Relaxed structures: GeBi2Te4

One point defect at a time was put into GeBi2Te4: Ge vacancy; Te vacancy (next to 3 Bi and 3 Ge); Ge-on-Bi antisite (site 2 of 2). The perfect cell has 28 atoms. Its lattice was held, and the atoms relaxed.

GeBi2Te4 (R3m), relaxed in r2SCAN+rVV10 (our DFT code):
{"group": "R3m", "cell": {"a": 4.316, "c": 42.472}, "sites": [["Bi", "3a", 0, 0, 0.4275], ["Bi", "3a", 0, 0, 0.9963], ["Ge", "3a", 0, 0, 0.5704], ["Te", "3a", 0, 0, 0.1352], ["Te", "3a", 0, 0, 0.2878], ["Te", "3a", 0, 0, 0.7111], ["Te", "3a", 0, 0, 0.8717]]}

A neutral Ge vacancy in GeBi2Te4 (R3m), 28-atom cell, relaxed in r2SCAN+rVV10 (our DFT code):
{"group": "R3m", "cell": {"a": 8.633, "c": 42.472}, "sites": [["Bi", "3a", 0, 0, 0.0039], ["Bi", "3a", 0, 0, 0.5719], ["Bi", "9b", 0.0026, 0.5013, 0.0032], ["Bi", "9b", 0.0038, 0.5019, 0.5711], ["Ge", "9b", 0.0229, 0.5114, 0.4345], ["Te", "3a", 0, 0, 0.1277], ["Te", "3a", 0, 0, 0.2881], ["Te", "3a", 0, 0, 0.7124], ["Te", "3a", 0, 0, 0.8624], ["Te", "9b", 0.0038, 0.5019, 0.1289], ["Te", "9b", 0.167, 0.3339, 0.6212], ["Te", "9b", 0.167, 0.3339, 0.1967], ["Te", "9b", 0.1679, 0.3358, 0.0451]]}

A neutral Ge vacancy in GeBi2Te4 (R3m), 28-atom cell, relaxed in rVV10 (our DFT code):
{"group": "R3m", "cell": {"a": 8.844, "c": 42.317}, "sites": [["Bi", "3a", 0, 0, 0.4947], ["Bi", "3a", 0, 0, 0.9285], ["Bi", "9b", 0.1682, 0.3364, 0.8302], ["Bi", "9b", 0.1689, 0.3378, 0.2641], ["Ge", "9b", 0.1752, 0.3503, 0.3983], ["Te", "3a", 0, 0, 0.2125], ["Te", "3a", 0, 0, 0.3693], ["Te", "3a", 0, 0, 0.6404], ["Te", "3a", 0, 0, 0.7874], ["Te", "9b", 0.0012, 0.5006, 0.2122], ["Te", "9b", 0.0018, 0.5009, 0.6384], ["Te", "9b", 0.0037, 0.5018, 0.7869], ["Te", "9b", 0.169, 0.3379, 0.7029]]}

A neutral Ge vacancy in GeBi2Te4 (R3m), 28-atom cell, relaxed in LDA (CP2K):
{"group": "R3m", "cell": {"a": 8.591, "c": 40.77}, "sites": [["Bi", "3a", 0, 0, 0.4936], ["Bi", "3a", 0, 0, 0.9284], ["Bi", "9b", 0.1682, 0.3364, 0.8296], ["Bi", "9b", 0.1697, 0.3395, 0.265], ["Ge", "9b", 0.1741, 0.3482, 0.3998], ["Te", "3a", 0, 0, 0.2124], ["Te", "3a", 0, 0, 0.3691], ["Te", "3a", 0, 0, 0.6436], ["Te", "3a", 0, 0, 0.7853], ["Te", "9b", 0.0014, 0.5007, 0.2118], ["Te", "9b", 0.0018, 0.5009, 0.6398], ["Te", "9b", 0.0024, 0.5012, 0.7848], ["Te", "9b", 0.1677, 0.3355, 0.7023]]}

A neutral Te vacancy (next to 3 Bi and 3 Ge) in GeBi2Te4 (R3m), 28-atom cell, relaxed in r2SCAN+rVV10 (our DFT code):
{"group": "R3m", "cell": {"a": 8.633, "c": 42.472}, "sites": [["Bi", "3a", 0, 0, 0.0061], ["Bi", "3a", 0, 0, 0.5738], ["Bi", "9b", 0.1691, 0.3382, 0.9061], ["Bi", "9b", 0.1792, 0.3584, 0.337], ["Ge", "3a", 0, 0, 0.4291], ["Ge", "9b", 0.1681, 0.3361, 0.7615], ["Te", "3a", 0, 0, 0.1272], ["Te", "3a", 0, 0, 0.2931], ["Te", "3a", 0, 0, 0.8664], ["Te", "9b", 0.1667, 0.3334, 0.4607], ["Te", "9b", 0.1673, 0.3345, 0.6222], ["Te", "9b", 0.1678, 0.3355, 0.1985], ["Te", "9b", 0.169, 0.3379, 0.0445]]}

A neutral Te vacancy (next to 3 Bi and 3 Ge) in GeBi2Te4 (R3m), 28-atom cell, relaxed in rVV10 (our DFT code):
{"group": "R3m", "cell": {"a": 8.844, "c": 42.317}, "sites": [["Bi", "3a", 0, 0, 0.4282], ["Bi", "3a", 0, 0, 0.9946], ["Bi", "9b", 0.0045, 0.5023, 0.429], ["Bi", "9b", 0.0248, 0.5124, 0.9964], ["Ge", "3a", 0, 0, 0.5692], ["Ge", "9b", 0.0039, 0.5019, 0.5697], ["Te", "3a", 0, 0, 0.1361], ["Te", "3a", 0, 0, 0.7078], ["Te", "3a", 0, 0, 0.8695], ["Te", "9b", 0.0004, 0.5002, 0.87], ["Te", "9b", 0.0011, 0.5005, 0.7117], ["Te", "9b", 0.0023, 0.5011, 0.1372], ["Te", "9b", 0.0039, 0.502, 0.2884]]}

A neutral Te vacancy (next to 3 Bi and 3 Ge) in GeBi2Te4 (R3m), 28-atom cell, relaxed in LDA (CP2K):
{"group": "R3m", "cell": {"a": 8.591, "c": 40.77}, "sites": [["Bi", "3a", 0, 0, 0.4282], ["Bi", "3a", 0, 0, 0.9939], ["Bi", "9b", 0.0051, 0.5025, 0.4292], ["Bi", "9b", 0.0258, 0.5129, 0.9956], ["Ge", "3a", 0, 0, 0.5701], ["Ge", "9b", 0.0069, 0.5035, 0.5706], ["Te", "3a", 0, 0, 0.1375], ["Te", "3a", 0, 0, 0.707], ["Te", "3a", 0, 0, 0.8691], ["Te", "9b", 0.0002, 0.5001, 0.8702], ["Te", "9b", 0.0021, 0.501, 0.7116], ["Te", "9b", 0.0032, 0.5016, 0.1385], ["Te", "9b", 0.004, 0.502, 0.2864]]}

A neutral Ge-on-Bi antisite (site 2 of 2) in GeBi2Te4 (R3m), 28-atom cell, relaxed in r2SCAN+rVV10 (our DFT code):
{"group": "R3m", "cell": {"a": 8.633, "c": 42.472}, "sites": [["Bi", "3a", 0, 0, 0.0784], ["Bi", "9b", 0.1669, 0.3338, 0.4051], ["Bi", "9b", 0.1673, 0.3346, 0.8362], ["Ge", "3a", 0, 0, 0.5075], ["Ge", "3a", 0, 0, 0.9281], ["Ge", "9b", 0.1678, 0.3357, 0.2625], ["Te", "3a", 0, 0, 0.212], ["Te", "3a", 0, 0, 0.364], ["Te", "3a", 0, 0, 0.6287], ["Te", "3a", 0, 0, 0.7886], ["Te", "9b", 0.0018, 0.5009, 0.6276], ["Te", "9b", 0.0134, 0.5067, 0.2107], ["Te", "9b", 0.1698, 0.3396, 0.699], ["Te", "9b", 0.1707, 0.3415, 0.1232]]}

A neutral Ge-on-Bi antisite (site 2 of 2) in GeBi2Te4 (R3m), 28-atom cell, relaxed in rVV10 (our DFT code):
{"group": "R3m", "cell": {"a": 8.844, "c": 42.317}, "sites": [["Bi", "3a", 0, 0, 0.4237], ["Bi", "9b", 0.0002, 0.5001, 0.4297], ["Bi", "9b", 0.0008, 0.5004, 0.9972], ["Ge", "3a", 0, 0, 0.5702], ["Ge", "3a", 0, 0, 0.9933], ["Ge", "9b", 0.0022, 0.5011, 0.5688], ["Te", "3a", 0, 0, 0.1379], ["Te", "3a", 0, 0, 0.2875], ["Te", "3a", 0, 0, 0.7119], ["Te", "3a", 0, 0, 0.8687], ["Te", "9b", 0.0054, 0.5027, 0.1365], ["Te", "9b", 0.007, 0.5035, 0.7111], ["Te", "9b", 0.1676, 0.3352, 0.2033], ["Te", "9b", 0.1729, 0.3458, 0.6223]]}

A neutral Ge-on-Bi antisite (site 2 of 2) in GeBi2Te4 (R3m), 28-atom cell, relaxed in LDA (CP2K):
{"group": "R3m", "cell": {"a": 8.591, "c": 40.77}, "sites": [["Bi", "3a", 0, 0, 0.4239], ["Bi", "9b", 0.0009, 0.5005, 0.9965], ["Bi", "9b", 0.1668, 0.3337, 0.7632], ["Ge", "3a", 0, 0, 0.5718], ["Ge", "3a", 0, 0, 0.9934], ["Ge", "9b", 0.0029, 0.5014, 0.57], ["Te", "3a", 0, 0, 0.1394], ["Te", "3a", 0, 0, 0.2855], ["Te", "3a", 0, 0, 0.7117], ["Te", "3a", 0, 0, 0.8687], ["Te", "9b", 0.0065, 0.5033, 0.1377], ["Te", "9b", 0.0106, 0.5053, 0.7102], ["Te", "9b", 0.1679, 0.3359, 0.2037], ["Te", "9b", 0.1739, 0.3479, 0.6206]]}
